Relaxed structures: Ca2ZnSb2

Biaxial strain was applied to Ca2ZnSb2 in the (010) plane. Positive strain is tensile. Indices refer to the conventional cell of the ordered crystal (C2/m). The atoms and the rest of the lattice relaxed, so that the only stress is the imposed one.

Ca2ZnSb2 (C2/m), -1% biaxial strain in the (010) plane, relaxed in r2SCAN:
{"group": "C2/m", "cell": {"a": 12.153, "b": 4.405, "c": 11.698, "beta": 120.35}, "sites": [["Ca", "4i", 0.0608, 0, 0.8967], ["Ca", "4i", 0.1527, 0.5, 0.6614], ["Sb", "4i", 0.0877, 0, 0.4141], ["Sb", "4i", 0.1815, 0.5, 0.126], ["Zn", "4i", 0.1718, 0.5, 0.3499]]}

Ca2ZnSb2 (C2/m), -1% biaxial strain in the (010) plane, relaxed in PBEsol:
{"group": "C2/m", "cell": {"a": 11.853, "b": 4.387, "c": 11.591, "beta": 120.74}, "sites": [["Ca", "4i", 0.0565, 0, 0.8926], ["Ca", "4i", 0.1538, 0.5, 0.6639], ["Sb", "4i", 0.0882, 0, 0.4187], ["Sb", "4i", 0.1794, 0.5, 0.1222], ["Zn", "4i", 0.1677, 0.5, 0.3463]]}

Ca2ZnSb2 (C2/m), -1% biaxial strain in the (010) plane, relaxed in HSE06:
{"group": "C2/m", "cell": {"a": 12.223, "b": 4.417, "c": 11.72, "beta": 120.52}, "sites": [["Ca", "4i", 0.0612, 0, 0.8966], ["Ca", "4i", 0.1524, 0.5, 0.6628], ["Sb", "4i", 0.0873, 0, 0.4148], ["Sb", "4i", 0.1814, 0.5, 0.1255], ["Zn", "4i", 0.1718, 0.5, 0.3504]]}

Ca2ZnSb2 (C2/m), +1% biaxial strain in the (010) plane, relaxed in r2SCAN:
{"group": "C2/m", "cell": {"a": 12.399, "b": 4.356, "c": 11.934, "beta": 120.35}, "sites": [["Ca", "4i", 0.0624, 0, 0.8985], ["Ca", "4i", 0.152, 0.5, 0.6596], ["Sb", "4i", 0.0866, 0, 0.4122], ["Sb", "4i", 0.1807, 0.5, 0.129], ["Zn", "4i", 0.1721, 0.5, 0.3508]]}

Ca2ZnSb2 (C2/m), +1% biaxial strain in the (010) plane, relaxed in PBEsol:
{"group": "C2/m", "cell": {"a": 12.092, "b": 4.331, "c": 11.825, "beta": 120.74}, "sites": [["Ca", "4i", 0.0571, 0, 0.8936], ["Ca", "4i", 0.1525, 0.5, 0.6621], ["Sb", "4i", 0.087, 0, 0.4172], ["Sb", "4i", 0.1796, 0.5, 0.125], ["Zn", "4i", 0.1703, 0.5, 0.3483]]}

Ca2ZnSb2 (C2/m), +1% biaxial strain in the (010) plane, relaxed in HSE06:
{"group": "C2/m", "cell": {"a": 12.47, "b": 4.37, "c": 11.957, "beta": 120.52}, "sites": [["Ca", "4i", 0.0628, 0, 0.8986], ["Ca", "4i", 0.1515, 0.5, 0.661], ["Sb", "4i", 0.0862, 0, 0.413], ["Sb", "4i", 0.1805, 0.5, 0.1286], ["Zn", "4i", 0.1722, 0.5, 0.3517]]}

Ca2ZnSb2 (C2/m), +2% biaxial strain in the (010) plane, relaxed in r2SCAN:
{"group": "C2/m", "cell": {"a": 12.521, "b": 4.336, "c": 12.052, "beta": 120.35}, "sites": [["Ca", "4i", 0.0628, 0, 0.8994], ["Ca", "4i", 0.1518, 0.5, 0.6587], ["Sb", "4i", 0.0862, 0, 0.4114], ["Sb", "4i", 0.1801, 0.5, 0.1304], ["Zn", "4i", 0.1716, 0.5, 0.3508]]}

Ca2ZnSb2 (C2/m), +2% biaxial strain in the (010) plane, relaxed in PBEsol:
{"group": "C2/m", "cell": {"a": 12.212, "b": 4.306, "c": 11.942, "beta": 120.74}, "sites": [["Ca", "4i", 0.0575, 0, 0.8943], ["Ca", "4i", 0.1519, 0.5, 0.6611], ["Sb", "4i", 0.0865, 0, 0.4163], ["Sb", "4i", 0.1793, 0.5, 0.1266], ["Zn", "4i", 0.1712, 0.5, 0.3492]]}

Ca2ZnSb2 (C2/m), +2% biaxial strain in the (010) plane, relaxed in HSE06:
{"group": "C2/m", "cell": {"a": 12.594, "b": 4.35, "c": 12.075, "beta": 120.52}, "sites": [["Ca", "4i", 0.0632, 0, 0.8996], ["Ca", "4i", 0.1512, 0.5, 0.6602], ["Sb", "4i", 0.0858, 0, 0.4123], ["Sb", "4i", 0.1799, 0.5, 0.1301], ["Zn", "4i", 0.1718, 0.5, 0.3518]]}

Ca2ZnSb2 (C2/m), +2% biaxial strain in the (010) plane, other dimensions held, relaxed in r2SCAN:
{"group": "C2/m", "cell": {"a": 12.521, "b": 4.379, "c": 12.052, "beta": 120.35}, "sites": [["Ca", "4i", 0.0639, 0, 0.8999], ["Ca", "4i", 0.1529, 0.5, 0.659], ["Sb", "4i", 0.0866, 0, 0.4112], ["Sb", "4i", 0.1802, 0.5, 0.1305], ["Zn", "4i", 0.1717, 0.5, 0.3513]]}

Ca2ZnSb2 (C2/m), +2% biaxial strain in the (010) plane, other dimensions held, relaxed in PBEsol:
{"group": "C2/m", "cell": {"a": 12.212, "b": 4.358, "c": 11.942, "beta": 120.74}, "sites": [["Ca", "4i", 0.0585, 0, 0.8949], ["Ca", "4i", 0.1531, 0.5, 0.6613], ["Sb", "4i", 0.0868, 0, 0.416], ["Sb", "4i", 0.1792, 0.5, 0.1268], ["Zn", "4i", 0.1711, 0.5, 0.3499]]}

Ca2ZnSb2 (C2/m), +2% biaxial strain in the (010) plane, other dimensions held, relaxed in HSE06:
{"group": "C2/m", "cell": {"a": 12.594, "b": 4.392, "c": 12.075, "beta": 120.52}, "sites": [["Ca", "4i", 0.0643, 0, 0.9], ["Ca", "4i", 0.1522, 0.5, 0.6604], ["Sb", "4i", 0.0861, 0, 0.4121], ["Sb", "4i", 0.1801, 0.5, 0.1301], ["Zn", "4i", 0.1718, 0.5, 0.3523]]}
